Relaxed structures: MgCr6P4

One point defect at a time was put into MgCr6P4: P vacancy (6-fold site); Mg-on-Cr antisite (11-fold site); Cr vacancy (4-fold site). The perfect cell has 33 atoms. Its lattice was held, and the atoms relaxed.

MgCr6P4 (P-6m2), spin-polarized, relaxed in PBEsol:
{"group": "P-6m2", "cell": {"a": 7.073, "c": 3.052}, "sites": [["Cr", "3j", 0.5377, 0.0754, 0], ["Cr", "3k", 0.1993, 0.3987, 0.5], ["Mg", "1a", 0, 0, 0], ["P", "1c", "1/3", "2/3", 0], ["P", "3k", 0.3589, 0.1795, 0.5]]}

MgCr6P4 (P-6m2), spin-polarized, relaxed in r2SCAN (doubtful):
{"group": "P-6m2", "cell": {"a": 6.962, "c": 3.437}, "sites": [["Cr", "3j", 0.5371, 0.0742, 0], ["Cr", "3k", 0.2047, 0.4094, 0.5], ["Mg", "1a", 0, 0, 0], ["P", "1c", "1/3", "2/3", 0], ["P", "3k", 0.3589, 0.1795, 0.5]]}

A neutral P vacancy (6-fold site) in MgCr6P4 (P-6m2), 33-atom cell, spin-polarized, relaxed in PBEsol (doubtful):
{"group": "Amm2", "cell": {"a": 9.157, "b": 7.073, "c": 12.25}, "sites": [["Cr", "2a", 0, 0, 0.5361], ["Cr", "2b", 0.5, 0, 0.2026], ["Cr", "4c", 0.1816, 0, 0.2006], ["Cr", "4c", 0.3386, 0, 0.5435], ["Cr", "4d", 0, 0.195, 0.7288], ["Cr", "4e", 0.5, 0.2096, 0.3975], ["Cr", "8f", 0.1636, 0.1999, 0.4013], ["Cr", "8f", 0.3304, 0.2023, 0.7327], ["Mg", "2a", 0, 0, 0.9994], ["Mg", "4c", 0.3349, 0, 0.9906], ["P", "2a", 0, 0, 0.3263], ["P", "4c", 0.1691, 0, 0.8186], ["P", "4c", 0.3356, 0, 0.3424], ["P", "4e", 0.5, 0.2359, 0.5895], ["P", "8f", 0.1683, 0.2335, 0.589]]}

A neutral P vacancy (6-fold site) in MgCr6P4 (P-6m2), 33-atom cell, spin-polarized, relaxed in r2SCAN (doubtful):
{"group": "Amm2", "cell": {"a": 10.312, "b": 6.962, "c": 12.059}, "sites": [["Cr", "2a", 0, 0, 0.4645], ["Cr", "2b", 0.5, 0, 0.7967], ["Cr", "4c", 0.1672, 0, 0.7965], ["Cr", "4c", 0.3322, 0, 0.4638], ["Cr", "4d", 0, 0.1957, 0.2697], ["Cr", "4e", 0.5, 0.2099, 0.5998], ["Cr", "8f", 0.1666, 0.1922, 0.603], ["Cr", "8f", 0.3309, 0.1987, 0.2696], ["Mg", "2a", 0, 0, 0.0007], ["Mg", "4c", 0.3305, 0, 0.9976], ["P", "2a", 0, 0, 0.6682], ["P", "4c", 0.1667, 0, 0.1795], ["P", "4c", 0.3351, 0, 0.6653], ["P", "4e", 0.5, 0.224, 0.4039], ["P", "8f", 0.1655, 0.2306, 0.4119]]}

A neutral Mg-on-Cr antisite (11-fold site) in MgCr6P4 (P-6m2), 33-atom cell, spin-polarized, relaxed in PBEsol:
{"group": "Amm2", "cell": {"a": 9.157, "b": 7.073, "c": 12.25}, "sites": [["Cr", "2b", 0.5, 0, 0.2011], ["Cr", "4c", 0.1762, 0, 0.2008], ["Cr", "4c", 0.3445, 0, 0.5391], ["Cr", "4d", 0, 0.1962, 0.7296], ["Cr", "4e", 0.5, 0.2031, 0.4011], ["Cr", "8f", 0.1696, 0.2026, 0.3999], ["Cr", "8f", 0.3324, 0.1928, 0.7321], ["Mg", "2a", 0, 0, 0.0007], ["Mg", "2a", 0, 0, 0.537], ["Mg", "4c", 0.3357, 0, 0.9974], ["P", "2a", 0, 0, 0.3272], ["P", "2b", 0.5, 0, 0.8205], ["P", "4c", 0.1638, 0, 0.8197], ["P", "4c", 0.3357, 0, 0.3363], ["P", "4e", 0.5, 0.2357, 0.5903], ["P", "8f", 0.1729, 0.2421, 0.5892]]}

A neutral Mg-on-Cr antisite (11-fold site) in MgCr6P4 (P-6m2), 33-atom cell, spin-polarized, relaxed in r2SCAN (doubtful):
{"group": "Amm2", "cell": {"a": 10.312, "b": 6.962, "c": 12.059}, "sites": [["Cr", "2b", 0.5, 0, 0.7934], ["Cr", "4c", 0.1758, 0, 0.7937], ["Cr", "4c", 0.3325, 0, 0.4619], ["Cr", "4d", 0, 0.2036, 0.2732], ["Cr", "4e", 0.5, 0.1929, 0.6003], ["Cr", "8f", 0.1641, 0.1977, 0.6029], ["Cr", "8f", 0.3359, 0.1946, 0.2665], ["Mg", "2a", 0, 0, 0.4618], ["Mg", "2a", 0, 0, 0.9981], ["Mg", "4c", 0.3361, 0, 0.0024], ["P", "2a", 0, 0, 0.6785], ["P", "2b", 0.5, 0, 0.1773], ["P", "4c", 0.1643, 0, 0.1845], ["P", "4c", 0.3338, 0, 0.6618], ["P", "4e", 0.5, 0.2291, 0.4092], ["P", "8f", 0.1744, 0.2427, 0.4098]]}

A neutral Cr vacancy (4-fold site) in MgCr6P4 (P-6m2), 33-atom cell, spin-polarized, relaxed in PBEsol:
{"group": "Amm2", "cell": {"a": 9.157, "b": 7.073, "c": 12.25}, "sites": [["Cr", "2a", 0, 0, 0.5414], ["Cr", "4c", 0.1551, 0, 0.2019], ["Cr", "4c", 0.3174, 0, 0.5292], ["Cr", "4d", 0, 0.1941, 0.7343], ["Cr", "4e", 0.5, 0.2005, 0.4024], ["Cr", "8f", 0.1741, 0.1994, 0.4007], ["Cr", "8f", 0.3325, 0.194, 0.7299], ["Mg", "2a", 0, 0, 0.9962], ["Mg", "4c", 0.3374, 0, 0.0096], ["P", "2a", 0, 0, 0.3428], ["P", "2b", 0.5, 0, 0.8188], ["P", "4c", 0.1708, 0, 0.8213], ["P", "4c", 0.3432, 0, 0.3195], ["P", "4e", 0.5, 0.2081, 0.589], ["P", "8f", 0.1646, 0.2355, 0.5911]]}

A neutral Cr vacancy (4-fold site) in MgCr6P4 (P-6m2), 33-atom cell, spin-polarized, relaxed in r2SCAN (doubtful):
{"group": "Amm2", "cell": {"a": 10.312, "b": 6.962, "c": 12.059}, "sites": [["Cr", "2a", 0, 0, 0.4613], ["Cr", "4c", 0.163, 0, 0.7943], ["Cr", "4c", 0.3398, 0, 0.4656], ["Cr", "4d", 0, 0.1931, 0.2672], ["Cr", "4e", 0.5, 0.197, 0.6026], ["Cr", "8f", 0.1717, 0.1925, 0.6012], ["Cr", "8f", 0.3366, 0.1961, 0.2694], ["Mg", "2a", 0, 0, 0.0001], ["Mg", "4c", 0.3367, 0, 0.9924], ["P", "2a", 0, 0, 0.6623], ["P", "2b", 0.5, 0, 0.1844], ["P", "4c", 0.1689, 0, 0.1779], ["P", "4c", 0.3383, 0, 0.6773], ["P", "4e", 0.5, 0.2304, 0.4084], ["P", "8f", 0.1676, 0.2314, 0.4094]]}
